K2RbSc3S6 (Cm)

This crystal was modelled from RbScTe2 (R3m) by replacing 66.7% of the Rb by K in an ordered pattern, then replacing Te by S.

We optimised the atoms and lattice with plane-wave r2SCAN, keeping the symmetry. We then ran the hybrid HSE06 on the result. For comparison we relaxed it with PBEsol.

Computing times, on virtual CPUs of a shared AMD EPYC server
Method | k-points | One run
r2SCAN | 4×4×3 | 73 s on 1 CPU
PBEsol | 4×4×3 | 41 s on 1 CPU
HSE06 | 2×2×2 | 44 s on 1 CPU
One run is the wall time to compute the 12-atom cell from scratch, at fixed geometry with those k-points, plus any analysis of its bands, orbitals and charges, which differs between methods.

The formation energy's elemental references include the S8 molecule.

The crystal is monoclinic (Cm). Its primitive cell in extended XYZ format, in Å:
12
Lattice="5.7314 -3.309 0 5.7311 3.3085 0 -1.9104 1.103 7.468" pbc="T T T"
Sc 5.731 1.103 3.698
Sc 3.821 -2.206 3.7
Sc 1.91 1.103 3.7
K 0 0.001 0.015
K 3.82 0 0.015
Rb 7.644 -0.002 0.008
S 3.842 2.194 2.293
S 1.906 -1.086 2.293
S 5.714 -1.108 2.294
S 0 0.017 5.112
S 3.806 -0.008 5.112
S 7.656 -0.009 5.106

Rb has 6 S at 3.19 to 3.25 Å; K has 6 S at 3.16 to 3.24 Å; Sc has 6 S at 2.59 to 2.63 Å.

Band gap (eV): r2SCAN gives 2.23, HSE06 gives 2.92, PBEsol gives 1.73
Formation energy (eV/atom): r2SCAN gives −2.027, PBEsol gives −1.791
Volume per atom (Å³): r2SCAN gives 23.60, PBEsol gives 22.82
Mean static permittivity: r2SCAN gives 13.1, PBEsol gives 14.4
Bulk modulus (GPa): PBEsol gives 52
Harmonic-mean hole mass (m_e): r2SCAN gives 0.62

In r2SCAN the gap is indirect; the valence edge is mainly S p; the conduction edge is mainly Sc d.

At 0 K, r2SCAN finds no imaginary vibration at the zone centre.